Relaxed structures: HfMoSe3Te

One point defect at a time was put into HfMoSe3Te: Mo vacancy; Te-on-Mo antisite; O interstitial. The perfect cell has 24 atoms. Its lattice was held, and the atoms relaxed.

HfMoSe3Te (P3m1), relaxed in rev-vdW-DF2 (VASP):
{"group": "P3m1", "cell": {"a": 3.478, "c": 13.433}, "sites": [["Hf", "1c", "2/3", "1/3", 0.2334], ["Mo", "1a", 0, 0, 0.756], ["Se", "1a", 0, 0, 0.1088], ["Se", "1c", "2/3", "1/3", 0.6353], ["Se", "1c", "2/3", "1/3", 0.8766], ["Te", "1a", 0, 0, 0.3899]]}

A neutral Mo vacancy in HfMoSe3Te (P3m1), 24-atom cell, relaxed in rev-vdW-DF2 (VASP):
{"group": "P3m1", "cell": {"a": 6.956, "c": 13.433}, "sites": [["Hf", "1b", "1/3", "2/3", 0.2319], ["Hf", "3d", 0.3339, 0.167, 0.2331], ["Mo", "3d", 0.5044, 0.0087, 0.7568], ["Se", "1a", 0, 0, 0.1087], ["Se", "1b", "1/3", "2/3", 0.6383], ["Se", "1b", "1/3", "2/3", 0.8753], ["Se", "3d", 0.3411, 0.1705, 0.8751], ["Se", "3d", 0.3453, 0.1726, 0.6359], ["Se", "3d", 0.5001, 0.0003, 0.1079], ["Te", "1a", 0, 0, 0.3902], ["Te", "3d", 0.001, 0.5005, 0.3911]]}

A neutral Te-on-Mo antisite in HfMoSe3Te (P3m1), 24-atom cell, relaxed in rev-vdW-DF2 (VASP):
24
Lattice="6.9564 0 0 -3.4782 6.0244 0 0 0 13.4335" pbc="T T T"
Se 1.726 3.005 1.472
Se 5.201 3.005 1.472
Se -0.014 6.016 1.479
Se 3.464 6.014 1.478
Hf -0.014 4.006 3.144
Hf 3.464 4.002 3.149
Hf 1.723 1.001 3.152
Hf 5.205 1.001 3.152
Te -0.014 6.01 5.249
Te 1.722 3.01 5.264
Te 5.205 3.01 5.264
Te 3.464 6.018 5.257
Se 1.919 1.04 8.428
Se 5.009 1.04 8.428
Se 3.464 3.917 8.543
Se -0.014 3.992 8.579
Mo 3.464 0.005 10.167
Te -0.014 0.419 10.183
Mo 1.773 2.949 10.167
Mo 5.154 2.949 10.167
Se 3.464 3.916 11.791
Se -0.014 3.994 11.754
Se 1.927 1.046 11.914
Se 5.001 1.046 11.914

A neutral O interstitial in HfMoSe3Te (P3m1), 24-atom cell, relaxed in rev-vdW-DF2 (VASP):
25
Lattice="6.9564 0 0 -3.4782 6.0244 0 0 0 13.4335" pbc="T T T"
Se 6.752 0.132 1.38
Se 1.451 2.926 1.416
Se 5.16 2.89 1.38
Se 3.404 0.038 1.51
Hf 3.385 4.043 2.76
Hf 1.596 0.935 3.217
Hf 5.067 0.997 3.241
Hf -0.201 4.047 3.217
O -2.028 4.934 3.643
Te 2.017 3.253 5.063
Te 3.5 0.093 5.475
Te -0.047 0.45 5.572
Te -1.443 2.867 5.572
Se 5.142 1.041 8.649
Se 1.677 1.055 8.635
Se -0.056 4.057 8.635
Se 3.415 4.06 8.631
Mo 3.407 0.039 10.252
Mo 6.893 0.042 10.252
Mo 1.676 3.056 10.26
Mo 5.153 3.057 10.252
Se 1.675 1.042 11.873
Se 5.145 1.043 11.867
Se -0.069 4.063 11.873
Se 3.415 4.06 11.869
